Computed properties of Pb2Si3C3Sn2 (R3m)

This crystal was built from Ge2Si3C3Sn2 (R3m; itself made from SiC by substitution) by replacing Ge by Pb.

We optimised the atoms and lattice with plane-wave LDA, keeping the symmetry. For comparison we relaxed it with the machine-learned potential MACE-MPA-0 and r2SCAN+rVV10.

Computing times, on virtual CPUs of a shared Intel Xeon (Granite Rapids) server
Method | k-points | One run
LDA | 11×11×11 | 3.2 min on 2 CPUs
r2SCAN+rVV10 | 11×11×11 | 2.4 min on 2 CPUs
MACE-MPA-0 | n/a | under 1 s on 1 CPU
One run is the wall time to compute the 10-atom cell from scratch, at fixed geometry with those k-points, plus any analysis of its bands, orbitals and charges, which differs between methods.

A machine-learned potential finds that this structure, once disturbed, distorts and gains at least 69 meV per atom. The density of states is a broadened average over interpolated bands, and can be 20% or more from the value at the Fermi level itself. The formation energy's elemental references include diamond-cubic C.

{"space_group": "R3m (No. 160, hexagonal axes)", "abc_angstrom": [3.205, 3.205, 59.696], "angles": [90, 90, 120], "sites": [["C", "3a", 0, 0, 0.3801], ["C", "3a", 0, 0, 0.621], ["C", "3a", 0, 0, 0.995], ["Si", "3a", 0, 0, 0.0564], ["Si", "3a", 0, 0, 0.5895], ["Si", "3a", 0, 0, 0.9643], ["Pb", "3a", 0, 0, 0.1028], ["Pb", "3a", 0, 0, 0.8755], ["Sn", "3a", 0, 0, 0.3434], ["Sn", "3a", 0, 0, 0.8221]]}

At 0 K, MACE-MPA-0 finds a vibration that is very soft or unstable. In LDA it is unstable against its elements.

Method | Formation energy (eV/atom) | Volume per atom (Å³) | Density of states at E_F (states/eV per atom)
LDA | 0.348 | 17.70 | 0.23
MACE-MPA-0 | 0.324 | 18.86 | n/a
r2SCAN+rVV10 | 0.338 | 18.31 | 0.21

It has no band gap in LDA.